Trigonal MnNi6 from first principles

MnNi6 was built from FeNi6 (R-3m; itself made from Ni by substitution) by replacing Fe by Mn.

How was it computed?
r2SCAN: meta-GGA DFT (VASP), gave the structure
PBEsol: plane-wave DFT (VASP), relaxed for itself
MACE-MPA-0: machine-learned potential, relaxed for itself

Computing times, on virtual CPUs of a shared Intel Xeon server
Method | k-points | One run
r2SCAN (VASP) | 18×18×18 | not given
PBEsol (VASP) | 18×18×18 | not given
MACE-MPA-0 | n/a | under 1 s on 1 CPU
PBEsol+DMFT (w2dynamics) | 16×16×16 | 14 min on 16 CPUs
One run is the wall time to compute the 7-atom cell from scratch, at fixed geometry with those k-points, plus any analysis of its bands, orbitals and charges, which differs between methods. DMFT's k-points and times are for primitive cells, which can have fewer atoms, and one run covers its bands and all the iterations of its loop.

r2SCAN tends to overstate a metal's moments. The formation energy's elemental references include antiferromagnetic fcc Mn. The density of states is a broadened average over interpolated bands, and can be 20% or more from the value at the Fermi level itself. The spins were started parallel, and another order may lie lower.

Where are the atoms?
The crystal is trigonal (R-3m). Its primitive cell in extended XYZ format, in Å:
7
Lattice="-2.5203 0 0 1.2602 -2.1826 0 1.2602 0.7276 14.0462" pbc="T T T"
Mn 1.26 -0.728 7.023
Ni 0 -1.455 4.978
Ni 0 0 2.963
Ni -1.26 -0.728 0.986
Ni 1.26 -0.728 13.06
Ni 0 -1.455 11.083
Ni 0 0 9.068

What is known of its stability?
At 0 K, MACE-MPA-0 finds no imaginary vibration at the zone centre.

What does the calculation predict?
Property | Method and value
Formation energy (eV/atom) | r2SCAN gives 0.020, PBEsol gives 0.016, MACE-MPA-0 gives 0.014
Spin moment per atom (μB) | r2SCAN gives 1.13, PBEsol gives 0.43
Volume per atom (Å³) | r2SCAN gives 11.04, PBEsol gives 10.34, MACE-MPA-0 gives 11.05
Bulk modulus (GPa) | MACE-MPA-0 gives 182
Density of states at E_F (states/eV per atom) | r2SCAN gives 1.15, PBEsol gives 1.68

It has no band gap in r2SCAN, and the states at the Fermi level are mainly Ni d. Dynamical mean-field theory (PBEsol+DMFT in w2dynamics; U = 6 eV and J = 0.76 eV on Mn d; U = 8.5 eV and J = 0.93 eV on Ni d) describes the paramagnet at 600 K. Such results depend on U and J. The paramagnet is a metal whose carriers scatter off the localised d electrons of Mn, so no mass enhancement is given. It has unscreened d moments of up to 2.9 μB.